Relaxed structures: TaW6Mo

In TaW6Mo, one Mo atom in 4 was replaced by Cr or Pb. All runs used one cell of 32 atoms, in which the atoms and the lattice relaxed.

TaW6Mo (Cmmm), relaxed in r2SCAN+rVV10:
{"group": "Cmmm", "cell": {"a": 6.344, "b": 8.975, "c": 4.486}, "sites": [["Mo", "2b", 0, 0.5, 0], ["Ta", "2a", 0, 0, 0], ["W", "4e", 0.25, 0.25, 0], ["W", "4h", 0.2472, 0.5, 0.5], ["W", "4j", 0, 0.2488, 0.5]]}

Cr substituting for Mo in TaW6Mo (Cmmm), 1 in 4, relaxed in r2SCAN:
{"group": "Fmmm", "cell": {"a": 8.971, "b": 12.69, "c": 17.959}, "sites": [["Cr", "4b", 0, 0, 0.5], ["Mo", "4a", 0, 0, 0], ["Mo", "8c", 0, 0.25, 0.25], ["Ta", "8h", 0, 0.2494, 0.5], ["Ta", "8i", 0, 0, 0.2501], ["W", "16j", 0.25, 0.25, 0.1241], ["W", "16k", 0.25, 0.1264, 0.25], ["W", "16m", 0, 0.1238, 0.3762], ["W", "16m", 0, 0.1252, 0.1248], ["W", "16n", 0.2491, 0, 0.3749], ["W", "16o", 0.2478, 0.1226, 0.5]]}

Cr substituting for Mo in TaW6Mo (Cmmm), 1 in 4, relaxed in PBEsol:
{"group": "Fmmm", "cell": {"a": 8.934, "b": 12.617, "c": 17.862}, "sites": [["Cr", "4b", 0, 0, 0.5], ["Mo", "4a", 0, 0, 0], ["Mo", "8c", 0, 0.25, 0.25], ["Ta", "8h", 0, 0.2494, 0.5], ["Ta", "8i", 0, 0, 0.2501], ["W", "16j", 0.25, 0.25, 0.1243], ["W", "16k", 0.25, 0.1263, 0.25], ["W", "16m", 0, 0.1239, 0.3761], ["W", "16m", 0, 0.1252, 0.1248], ["W", "16n", 0.2491, 0, 0.3751], ["W", "16o", 0.2479, 0.1227, 0.5]]}

Cr substituting for Mo in TaW6Mo (Cmmm), 1 in 4, relaxed in r2SCAN+rVV10:
{"group": "Fmmm", "cell": {"a": 8.95, "b": 12.658, "c": 17.912}, "sites": [["Cr", "4b", 0, 0, 0.5], ["Mo", "4a", 0, 0, 0], ["Mo", "8c", 0, 0.25, 0.25], ["Ta", "8h", 0, 0.2494, 0.5], ["Ta", "8i", 0, 0, 0.2501], ["W", "16j", 0.25, 0.25, 0.1241], ["W", "16k", 0.25, 0.1264, 0.25], ["W", "16m", 0, 0.1238, 0.3762], ["W", "16m", 0, 0.1252, 0.1248], ["W", "16n", 0.2491, 0, 0.375], ["W", "16o", 0.2478, 0.1226, 0.5]]}

Cr substituting for Mo in TaW6Mo (Cmmm), 1 in 4, relaxed in HSE06:
{"group": "Fmmm", "cell": {"a": 8.95, "b": 12.673, "c": 17.916}, "sites": [["Cr", "4b", 0, 0, 0.5], ["Mo", "4a", 0, 0, 0], ["Mo", "8c", 0, 0.25, 0.25], ["Ta", "8h", 0, 0.2496, 0.5], ["Ta", "8i", 0, 0, 0.2501], ["W", "16j", 0.25, 0.25, 0.1239], ["W", "16k", 0.25, 0.1267, 0.25], ["W", "16m", 0, 0.1237, 0.3763], ["W", "16m", 0, 0.1252, 0.1248], ["W", "16n", 0.2493, 0, 0.3747], ["W", "16o", 0.2476, 0.1222, 0.5]]}

Pb substituting for Mo in TaW6Mo (Cmmm), 1 in 4, relaxed in r2SCAN:
{"group": "Fmmm", "cell": {"a": 9.04, "b": 12.763, "c": 18.065}, "sites": [["Mo", "4a", 0, 0, 0], ["Mo", "8c", 0, 0.25, 0.25], ["Pb", "4b", 0, 0, 0.5], ["Ta", "8h", 0, 0.2466, 0.5], ["Ta", "8i", 0, 0, 0.2484], ["W", "16j", 0.25, 0.25, 0.1254], ["W", "16k", 0.25, 0.1265, 0.25], ["W", "16m", 0, 0.1251, 0.1253], ["W", "16m", 0, 0.1277, 0.371], ["W", "16n", 0.2495, 0, 0.3747], ["W", "16o", 0.2414, 0.1261, 0]]}

Pb substituting for Mo in TaW6Mo (Cmmm), 1 in 4, relaxed in PBEsol:
{"group": "Fmmm", "cell": {"a": 8.995, "b": 12.692, "c": 17.983}, "sites": [["Mo", "4a", 0, 0, 0], ["Mo", "8c", 0, 0.25, 0.25], ["Pb", "4b", 0, 0, 0.5], ["Ta", "8h", 0, 0.2466, 0.5], ["Ta", "8i", 0, 0, 0.2484], ["W", "16j", 0.25, 0.25, 0.1255], ["W", "16k", 0.25, 0.1264, 0.25], ["W", "16m", 0, 0.1252, 0.1253], ["W", "16m", 0, 0.1277, 0.3709], ["W", "16n", 0.25, 0, 0.3746], ["W", "16o", 0.2413, 0.1262, 0]]}

Pb substituting for Mo in TaW6Mo (Cmmm), 1 in 4, relaxed in r2SCAN+rVV10:
{"group": "Fmmm", "cell": {"a": 9.016, "b": 12.729, "c": 18.02}, "sites": [["Mo", "4a", 0, 0, 0], ["Mo", "8c", 0, 0.25, 0.25], ["Pb", "4b", 0, 0, 0.5], ["Ta", "8h", 0, 0.2465, 0.5], ["Ta", "8i", 0, 0, 0.2484], ["W", "16j", 0.25, 0.25, 0.1254], ["W", "16k", 0.25, 0.1264, 0.25], ["W", "16m", 0, 0.1251, 0.1253], ["W", "16m", 0, 0.1276, 0.371], ["W", "16n", 0.2495, 0, 0.3747], ["W", "16o", 0.2415, 0.1261, 0]]}

Pb substituting for Mo in TaW6Mo (Cmmm), 1 in 4, relaxed in HSE06:
{"group": "Fmmm", "cell": {"a": 9.025, "b": 12.737, "c": 18.018}, "sites": [["Mo", "4a", 0, 0, 0], ["Mo", "8c", 0, 0.25, 0.25], ["Pb", "4b", 0, 0, 0.5], ["Ta", "8h", 0, 0.2465, 0.5], ["Ta", "8i", 0, 0, 0.2483], ["W", "16j", 0.25, 0.25, 0.1253], ["W", "16k", 0.25, 0.1267, 0.25], ["W", "16m", 0, 0.1251, 0.1253], ["W", "16m", 0, 0.1278, 0.371], ["W", "16n", 0.2491, 0, 0.3748], ["W", "16o", 0.2413, 0.1258, 0]]}
